Relaxed structures: CoSnH3

A uniaxial stress strained CoSnH3 along [001]. Positive strain is tensile. Indices refer to the conventional cell of the ordered crystal (Cmcm). The atoms and the rest of the lattice relaxed, so that the only stress is the imposed one.

CoSnH3 (Cmcm), unstable to distortion according to a learned potential, relaxed in LDA (SIESTA):
{"group": "Cmcm", "cell": {"a": 3.215, "b": 12.748, "c": 4.606}, "sites": [["Co", "4c", 0, 0.0704, 0.25], ["H", "4c", 0, 0.4126, 0.75], ["H", "8f", 0, 0.184, 0.1351], ["Sn", "4c", 0, 0.3984, 0.25]]}

CoSnH3 (Cmcm), -1.5% uniaxial strain along [001], relaxed in LDA (SIESTA):
{"group": "Cmcm", "cell": {"a": 3.235, "b": 12.776, "c": 4.54}, "sites": [["Co", "4c", 0, 0.0703, 0.25], ["H", "4c", 0, 0.4153, 0.75], ["H", "8f", 0, 0.1838, 0.1338], ["Sn", "4c", 0, 0.398, 0.25]]}

CoSnH3 (Cmcm), +1.5% uniaxial strain along [001], relaxed in LDA (SIESTA):
{"group": "Cmcm", "cell": {"a": 3.193, "b": 12.745, "c": 4.678}, "sites": [["Co", "4c", 0, 0.0707, 0.25], ["H", "4c", 0, 0.4098, 0.75], ["H", "8f", 0, 0.1844, 0.1377], ["Sn", "4c", 0, 0.3991, 0.25]]}

CoSnH3 (Cmcm), +3% uniaxial strain along [001], relaxed in LDA (SIESTA):
{"group": "Cmcm", "cell": {"a": 3.175, "b": 12.735, "c": 4.747}, "sites": [["Co", "4c", 0, 0.0702, 0.25], ["H", "4c", 0, 0.4085, 0.75], ["H", "8f", 0, 0.184, 0.1394], ["Sn", "4c", 0, 0.399, 0.25]]}

CoSnH3 (Cmcm), +3% uniaxial strain along [001], other dimensions held, relaxed in LDA (SIESTA):
{"group": "Cmcm", "cell": {"a": 3.214, "b": 12.75, "c": 4.747}, "sites": [["Co", "4c", 0, 0.0691, 0.25], ["H", "4c", 0, 0.4121, 0.75], ["H", "8f", 0, 0.1828, 0.1395], ["Sn", "4c", 0, 0.399, 0.25]]}
